Relaxed structures: Cu2Si

The crystal structure of Cu2Si was changed from P-62m to Immm or Cmcm. The composition was held, and the atoms and the lattice relaxed within each structure's symmetry.

Cu2Si (P-62m), relaxed in N12 (VASP):
{"group": "P-62m", "cell": {"a": 6.909, "c": 2.654}, "sites": [["Cu", "3f", 0, 0.6294, 0], ["Cu", "3g", 0, 0.2975, 0.5], ["Si", "1a", 0, 0, 0], ["Si", "2d", "1/3", "2/3", 0.5]]}

Cu2Si (P-62m), relaxed in LDA (GPAW):
{"group": "P-62m", "cell": {"a": 6.829, "c": 2.6}, "sites": [["Cu", "3f", 0, 0.6314, 0], ["Cu", "3g", 0, 0.299, 0.5], ["Si", "1a", 0, 0, 0], ["Si", "2d", "1/3", "2/3", 0.5]]}

Cu2Si (P-62m), relaxed in r2SCAN+rVV10 (our DFT code):
{"group": "P-62m", "cell": {"a": 6.887, "c": 2.61}, "sites": [["Cu", "3f", 0, 0.6301, 0], ["Cu", "3g", 0, 0.2982, 0.5], ["Si", "1a", 0, 0, 0], ["Si", "2d", "1/3", "2/3", 0.5]]}

Cu2Si (P-62m), relaxed in HSE06 (our DFT code):
{"group": "P-62m", "cell": {"a": 6.961, "c": 2.664}, "sites": [["Cu", "3f", 0, 0.6303, 0], ["Cu", "3g", 0, 0.2981, 0.5], ["Si", "1a", 0, 0, 0], ["Si", "2d", "1/3", "2/3", 0.5]]}

Cu2Si (P-62m), relaxed in vdW-DF-cx (SIESTA):
{"group": "P-62m", "cell": {"a": 6.921, "c": 2.626}, "sites": [["Cu", "3f", 0, 0.6334, 0], ["Cu", "3g", 0, 0.3002, 0.5], ["Si", "1a", 0, 0, 0], ["Si", "2d", "1/3", "2/3", 0.5]]}

Cu2Si (Immm), relaxed in N12 (VASP):
{"group": "Immm", "cell": {"a": 2.739, "b": 3.574, "c": 7.414}, "sites": [["Cu", "4i", 0, 0, 0.3329], ["Si", "2a", 0, 0, 0]]}

Cu2Si (Immm), relaxed in vdW-DF-cx (SIESTA):
{"group": "Immm", "cell": {"a": 2.761, "b": 3.524, "c": 7.434}, "sites": [["Cu", "4i", 0, 0, 0.3322], ["Si", "2a", 0, 0, 0]]}

Cu2Si (Cmcm), relaxed in PBEsol (our DFT code):
{"group": "Cmcm", "cell": {"a": 7.47, "b": 4.33, "c": 4.383}, "sites": [["Cu", "8g", 0.1662, 0.1855, 0.25], ["Si", "4c", 0, 0.315, 0.75]]}

Cu2Si (Cmcm), relaxed in N12 (VASP):
{"group": "Cmcm", "cell": {"a": 7.504, "b": 4.346, "c": 4.442}, "sites": [["Cu", "8g", 0.1658, 0.1792, 0.25], ["Si", "4c", 0, 0.3244, 0.75]]}

Cu2Si (Cmcm), relaxed in LDA (GPAW):
{"group": "Cmcm", "cell": {"a": 7.405, "b": 4.296, "c": 4.363}, "sites": [["Cu", "8g", 0.1665, 0.1857, 0.25], ["Si", "4c", 0, 0.3146, 0.75]]}

Cu2Si (Cmcm), relaxed in r2SCAN+rVV10 (our DFT code):
{"group": "Cmcm", "cell": {"a": 7.471, "b": 4.327, "c": 4.375}, "sites": [["Cu", "8g", 0.166, 0.1827, 0.25], ["Si", "4c", 0, 0.3194, 0.75]]}

Cu2Si (Cmcm), relaxed in HSE06 (our DFT code):
{"group": "Cmcm", "cell": {"a": 7.579, "b": 4.37, "c": 4.46}, "sites": [["Cu", "8g", 0.1659, 0.1767, 0.75], ["Si", "4c", 0, 0.3299, 0.25]]}

Cu2Si (Cmcm), relaxed in vdW-DF-cx (SIESTA):
{"group": "Cmcm", "cell": {"a": 7.533, "b": 4.357, "c": 4.388}, "sites": [["Cu", "8g", 0.1668, 0.1836, 0.25], ["Si", "4c", 0, 0.3156, 0.75]]}
